Relaxed structures: Ba2Cu6P3

In Ba2Cu6P3, one Ba atom in 6 was replaced by Ca, Sr or La. All runs used one cell of 33 atoms, in which the atoms and the lattice relaxed.

Ba2Cu6P3 (P-62m), relaxed in r2SCAN+SOC:
{"group": "P-62m", "cell": {"a": 7.848, "c": 4.127}, "sites": [["Ba", "2d", "1/3", "2/3", 0.5], ["Cu", "3f", 0, 0.8018, 0], ["Cu", "3g", 0, 0.1896, 0.5], ["P", "3f", 0, 0.3317, 0]]}

Ba2Cu6P3 (P-62m), relaxed in HSE06:
{"group": "P-62m", "cell": {"a": 7.876, "c": 4.173}, "sites": [["Ba", "2d", "1/3", "2/3", 0.5], ["Cu", "3f", 0, 0.2007, 0], ["Cu", "3g", 0, 0.8053, 0.5], ["P", "3f", 0, 0.667, 0]]}

Ca substituting for Ba in Ba2Cu6P3 (P-62m), 1 in 6, relaxed in r2SCAN:
{"group": "R3", "cell": {"a": 13.226, "c": 12.305}, "sites": [["Ba", "3a", 0, 0, 0.34], ["Ba", "3a", 0, 0, 0.6434], ["Ba", "9b", 0.0057, 0.6722, 0.002], ["Ca", "3a", 0, 0, 0.0067], ["Cu", "9b", 0.0476, 0.2516, 0.9944], ["Cu", "9b", 0.0587, 0.268, 0.3324], ["Cu", "9b", 0.0601, 0.264, 0.6729], ["Cu", "9b", 0.1112, 0.3854, 0.1643], ["Cu", "9b", 0.1436, 0.3917, 0.8362], ["Cu", "9b", 0.2109, 0.4488, 0.5012], ["P", "9b", 0.0891, 0.5421, 0.1671], ["P", "9b", 0.0939, 0.8922, 0.8342], ["P", "9b", 0.0958, 0.2084, 0.1653]]}

Ca substituting for Ba in Ba2Cu6P3 (P-62m), 1 in 6, relaxed in PBEsol:
{"group": "R3", "cell": {"a": 13.012, "c": 12.174}, "sites": [["Ba", "3a", 0, 0, 0.6766], ["Ba", "3a", 0, 0, 0.9771], ["Ba", "9b", 0.0048, 0.6705, 0.3351], ["Ca", "3a", 0, 0, 0.3404], ["Cu", "9b", 0.0497, 0.2525, 0.3265], ["Cu", "9b", 0.0584, 0.2652, 0.6651], ["Cu", "9b", 0.059, 0.2642, 0.0079], ["Cu", "9b", 0.1134, 0.3844, 0.497], ["Cu", "9b", 0.1554, 0.4003, 0.1686], ["Cu", "9b", 0.211, 0.4494, 0.8346], ["P", "9b", 0.0898, 0.5422, 0.5017], ["P", "9b", 0.0925, 0.8894, 0.1671], ["P", "9b", 0.0992, 0.2058, 0.4983]]}

Ca substituting for Ba in Ba2Cu6P3 (P-62m), 1 in 6, relaxed in r2SCAN+SOC:
{"group": "R3", "cell": {"a": 13.227, "c": 12.307}, "sites": [["Ba", "3a", 0, 0, 0.3401], ["Ba", "3a", 0, 0, 0.6434], ["Ba", "9b", 0.0058, 0.6722, 0.002], ["Ca", "3a", 0, 0, 0.0068], ["Cu", "9b", 0.0475, 0.2516, 0.9944], ["Cu", "9b", 0.0586, 0.268, 0.3324], ["Cu", "9b", 0.0604, 0.2642, 0.6728], ["Cu", "9b", 0.1112, 0.3854, 0.1642], ["Cu", "9b", 0.1435, 0.3915, 0.8362], ["Cu", "9b", 0.2107, 0.4489, 0.5012], ["P", "9b", 0.089, 0.5421, 0.1671], ["P", "9b", 0.0937, 0.8921, 0.8343], ["P", "9b", 0.0957, 0.2085, 0.1653]]}

Ca substituting for Ba in Ba2Cu6P3 (P-62m), 1 in 6, relaxed in HSE06:
{"group": "R3", "cell": {"a": 13.298, "c": 12.445}, "sites": [["Ba", "3a", 0, 0, 0.3381], ["Ba", "3a", 0, 0, 0.648], ["Ba", "9b", 0.0001, 0.662, 0.6687], ["Ca", "3a", 0, 0, 0.0068], ["Cu", "9b", 0.0517, 0.2517, 0.9951], ["Cu", "9b", 0.0625, 0.2678, 0.3329], ["Cu", "9b", 0.0633, 0.2649, 0.6715], ["Cu", "9b", 0.1117, 0.3866, 0.1642], ["Cu", "9b", 0.1454, 0.3941, 0.836], ["Cu", "9b", 0.2043, 0.4439, 0.5009], ["P", "9b", 0.0943, 0.5467, 0.1669], ["P", "9b", 0.0946, 0.8902, 0.834], ["P", "9b", 0.0979, 0.2095, 0.1654]]}

Sr substituting for Ba in Ba2Cu6P3 (P-62m), 1 in 6, relaxed in r2SCAN:
{"group": "R3", "cell": {"a": 13.503, "c": 12.357}, "sites": [["Ba", "3a", 0, 0, 0.667], ["Ba", "3a", 0, 0, 0.9992], ["Ba", "9b", 0.0003, 0.667, 0.3334], ["Cu", "9b", 0.06, 0.2642, 0.3333], ["Cu", "9b", 0.0614, 0.2695, 0.6664], ["Cu", "9b", 0.0629, 0.2692, 0.0003], ["Cu", "9b", 0.13, 0.3966, 0.4991], ["Cu", "9b", 0.1334, 0.3971, 0.1678], ["Cu", "9b", 0.1373, 0.4024, 0.8331], ["P", "9b", 0.1071, 0.218, 0.4994], ["P", "9b", 0.1084, 0.8904, 0.1676], ["P", "9b", 0.1101, 0.554, 0.4998], ["Sr", "3a", 0, 0, 0.3335]]}

Sr substituting for Ba in Ba2Cu6P3 (P-62m), 1 in 6, relaxed in PBEsol:
{"group": "R3", "cell": {"a": 13.234, "c": 12.218}, "sites": [["Ba", "3a", 0, 0, 0.3346], ["Ba", "3a", 0, 0, 0.6646], ["Ba", "9b", 0.0007, 0.667, 0.0001], ["Cu", "9b", 0.0604, 0.2637, 0.9994], ["Cu", "9b", 0.0619, 0.2693, 0.3332], ["Cu", "9b", 0.0637, 0.2692, 0.6674], ["Cu", "9b", 0.135, 0.399, 0.1658], ["Cu", "9b", 0.1414, 0.401, 0.8343], ["Cu", "9b", 0.1485, 0.4088, 0.4999], ["P", "9b", 0.1045, 0.8882, 0.8339], ["P", "9b", 0.1078, 0.8915, 0.1663], ["P", "9b", 0.1102, 0.5561, 0.1665], ["Sr", "3a", 0, 0, 0.0004]]}

Sr substituting for Ba in Ba2Cu6P3 (P-62m), 1 in 6, relaxed in r2SCAN+SOC:
{"group": "R3", "cell": {"a": 13.499, "c": 12.358}, "sites": [["Ba", "3a", 0, 0, 0.6671], ["Ba", "3a", 0, 0, 0.9991], ["Ba", "9b", 0.0003, 0.667, 0.3334], ["Cu", "9b", 0.06, 0.2642, 0.3332], ["Cu", "9b", 0.0614, 0.2695, 0.6664], ["Cu", "9b", 0.0629, 0.2693, 0.0004], ["Cu", "9b", 0.13, 0.3966, 0.4991], ["Cu", "9b", 0.1335, 0.3972, 0.1678], ["Cu", "9b", 0.1375, 0.4025, 0.8331], ["P", "9b", 0.1071, 0.218, 0.4994], ["P", "9b", 0.1083, 0.8903, 0.1676], ["P", "9b", 0.1101, 0.554, 0.4998], ["Sr", "3a", 0, 0, 0.3335]]}

Sr substituting for Ba in Ba2Cu6P3 (P-62m), 1 in 6, relaxed in HSE06:
{"group": "R3", "cell": {"a": 13.557, "c": 12.49}, "sites": [["Ba", "3a", 0, 0, 0.6668], ["Ba", "3a", 0, 0, 0.9993], ["Ba", "9b", 0.0002, 0.6664, 0], ["Cu", "9b", 0.062, 0.2625, 0.3332], ["Cu", "9b", 0.0636, 0.2679, 0.6665], ["Cu", "9b", 0.0645, 0.2676, 0.0003], ["Cu", "9b", 0.1315, 0.3976, 0.499], ["Cu", "9b", 0.135, 0.3983, 0.1678], ["Cu", "9b", 0.1389, 0.4031, 0.8332], ["P", "9b", 0.1079, 0.8899, 0.1674], ["P", "9b", 0.108, 0.2181, 0.4995], ["P", "9b", 0.1107, 0.5551, 0.4998], ["Sr", "3a", 0, 0, 0.3337]]}

La substituting for Ba in Ba2Cu6P3 (P-62m), 1 in 6, relaxed in r2SCAN:
{"group": "R3", "cell": {"a": 13.233, "c": 12.315}, "sites": [["Ba", "3a", 0, 0, 0.3447], ["Ba", "3a", 0, 0, 0.644], ["Ba", "9b", 0.0061, 0.6712, 0.0014], ["Cu", "9b", 0.0496, 0.2562, 0.9938], ["Cu", "9b", 0.0581, 0.2669, 0.3322], ["Cu", "9b", 0.06, 0.2646, 0.6728], ["Cu", "9b", 0.1103, 0.3842, 0.1644], ["Cu", "9b", 0.1461, 0.3941, 0.8351], ["Cu", "9b", 0.2091, 0.4471, 0.5016], ["La", "3a", 0, 0, 0.0085], ["P", "9b", 0.09, 0.5422, 0.1673], ["P", "9b", 0.0949, 0.892, 0.8343], ["P", "9b", 0.0966, 0.2073, 0.1649]]}

La substituting for Ba in Ba2Cu6P3 (P-62m), 1 in 6, relaxed in PBEsol:
{"group": "R3", "cell": {"a": 13.011, "c": 12.186}, "sites": [["Ba", "3a", 0, 0, 0.6804], ["Ba", "3a", 0, 0, 0.9773], ["Ba", "9b", 0.0051, 0.6698, 0.3348], ["Cu", "9b", 0.0518, 0.2571, 0.3257], ["Cu", "9b", 0.0581, 0.2638, 0.665], ["Cu", "9b", 0.0589, 0.2647, 0.0082], ["Cu", "9b", 0.1111, 0.3824, 0.4973], ["Cu", "9b", 0.1597, 0.4037, 0.1673], ["Cu", "9b", 0.2103, 0.4481, 0.8352], ["La", "3a", 0, 0, 0.3402], ["P", "9b", 0.0905, 0.5424, 0.5021], ["P", "9b", 0.0937, 0.8894, 0.1671], ["P", "9b", 0.1002, 0.2046, 0.4981]]}

La substituting for Ba in Ba2Cu6P3 (P-62m), 1 in 6, relaxed in r2SCAN+SOC:
{"group": "R3", "cell": {"a": 13.231, "c": 12.316}, "sites": [["Ba", "3a", 0, 0, 0.3446], ["Ba", "3a", 0, 0, 0.644], ["Ba", "9b", 0.0061, 0.6712, 0.0013], ["Cu", "9b", 0.0497, 0.2562, 0.9939], ["Cu", "9b", 0.0581, 0.267, 0.3322], ["Cu", "9b", 0.0601, 0.2646, 0.6727], ["Cu", "9b", 0.1106, 0.3844, 0.1644], ["Cu", "9b", 0.1459, 0.394, 0.8351], ["Cu", "9b", 0.2091, 0.4471, 0.5016], ["La", "3a", 0, 0, 0.0086], ["P", "9b", 0.09, 0.5423, 0.1673], ["P", "9b", 0.0949, 0.892, 0.8343], ["P", "9b", 0.0967, 0.2073, 0.1649]]}

La substituting for Ba in Ba2Cu6P3 (P-62m), 1 in 6, relaxed in HSE06:
{"group": "R3", "cell": {"a": 13.28, "c": 12.439}, "sites": [["Ba", "3a", 0, 0, 0.6766], ["Ba", "3a", 0, 0, 0.9806], ["Ba", "9b", 0.005, 0.6703, 0.3349], ["Cu", "9b", 0.0531, 0.2568, 0.3273], ["Cu", "9b", 0.0607, 0.2652, 0.6657], ["Cu", "9b", 0.062, 0.2648, 0.0056], ["Cu", "9b", 0.1105, 0.3843, 0.4976], ["Cu", "9b", 0.1501, 0.3973, 0.1681], ["Cu", "9b", 0.2052, 0.4436, 0.8349], ["La", "3a", 0, 0, 0.3414], ["P", "9b", 0.0943, 0.5456, 0.5009], ["P", "9b", 0.095, 0.8907, 0.168], ["P", "9b", 0.0979, 0.2066, 0.4975]]}
